Relaxed structures: Y2GeO5

Biaxial strain was applied to Y2GeO5 in the (001) plane. Positive strain is tensile. The atoms and the rest of the lattice relaxed, so that the only stress is the imposed one.

Y2GeO5 (Cmc21), -1% biaxial strain in the (001) plane, relaxed in r2SCAN:
{"group": "Cmc2_1", "cell": {"a": 14.71, "b": 5.416, "c": 5.294}, "sites": [["Ge", "4a", 0, 0.3066, 0.5208], ["O", "4a", 0, 0.392, 0.1833], ["O", "8b", 0.0976, 0.1553, 0.6001], ["O", "8b", 0.2341, 0.4963, 0.2679], ["Y", "8b", 0.1752, 0.2156, 0.0114]]}

Y2GeO5 (Cmc21), -1% biaxial strain in the (001) plane, relaxed in PBEsol:
{"group": "Cmc2_1", "cell": {"a": 14.652, "b": 5.391, "c": 5.276}, "sites": [["Ge", "4a", 0, 0.3056, 0.5209], ["O", "4a", 0, 0.3872, 0.1792], ["O", "8b", 0.0985, 0.154, 0.6031], ["O", "8b", 0.2341, 0.4964, 0.2672], ["Y", "8b", 0.1754, 0.2155, 0.011]]}

Y2GeO5 (Cmc21), +1% biaxial strain in the (001) plane, relaxed in r2SCAN:
{"group": "Cmc2_1", "cell": {"a": 15.007, "b": 5.526, "c": 5.241}, "sites": [["Ge", "4a", 0, 0.3057, 0.5274], ["O", "4a", 0, 0.398, 0.1898], ["O", "8b", 0.0966, 0.155, 0.6018], ["O", "8b", 0.2352, 0.4968, 0.2639], ["Y", "8b", 0.176, 0.2151, 0.0071]]}

Y2GeO5 (Cmc21), +1% biaxial strain in the (001) plane, relaxed in PBEsol:
{"group": "Cmc2_1", "cell": {"a": 14.948, "b": 5.5, "c": 5.221}, "sites": [["Ge", "4a", 0, 0.3045, 0.5277], ["O", "4a", 0, 0.3935, 0.1855], ["O", "8b", 0.0974, 0.1532, 0.6045], ["O", "8b", 0.2351, 0.4969, 0.2634], ["Y", "8b", 0.1762, 0.2149, 0.0069]]}

Y2GeO5 (Cmc21), +2% biaxial strain in the (001) plane, relaxed in r2SCAN:
{"group": "Cmc2_1", "cell": {"a": 15.155, "b": 5.58, "c": 5.219}, "sites": [["Ge", "4a", 0, 0.3056, 0.5308], ["O", "4a", 0, 0.4007, 0.1933], ["O", "8b", 0.096, 0.1556, 0.6032], ["O", "8b", 0.2359, 0.497, 0.2616], ["Y", "8b", 0.1764, 0.2151, 0.0045]]}

Y2GeO5 (Cmc21), +2% biaxial strain in the (001) plane, relaxed in PBEsol:
{"group": "Cmc2_1", "cell": {"a": 15.096, "b": 5.554, "c": 5.198}, "sites": [["Ge", "4a", 0, 0.3043, 0.5314], ["O", "4a", 0, 0.3964, 0.1894], ["O", "8b", 0.0969, 0.1534, 0.606], ["O", "8b", 0.2357, 0.497, 0.2609], ["Y", "8b", 0.1766, 0.2148, 0.0042]]}

Y2GeO5 (Cmc21), +2% biaxial strain in the (001) plane, other dimensions held, relaxed in r2SCAN:
{"group": "Cmc2_1", "cell": {"a": 15.155, "b": 5.58, "c": 5.266}, "sites": [["Ge", "4a", 0, 0.3053, 0.5344], ["O", "4a", 0, 0.4036, 0.201], ["O", "8b", 0.0958, 0.1535, 0.6057], ["O", "8b", 0.2356, 0.4968, 0.2578], ["Y", "8b", 0.1768, 0.2142, 0.0002]]}

Y2GeO5 (Cmc21), +2% biaxial strain in the (001) plane, other dimensions held, relaxed in PBEsol:
{"group": "Cmc2_1", "cell": {"a": 15.096, "b": 5.554, "c": 5.246}, "sites": [["Ge", "4a", 0, 0.3039, 0.5348], ["O", "4a", 0, 0.3993, 0.1969], ["O", "8b", 0.0967, 0.1513, 0.6083], ["O", "8b", 0.2354, 0.4969, 0.2572], ["Y", "8b", 0.1771, 0.2138, 0]]}
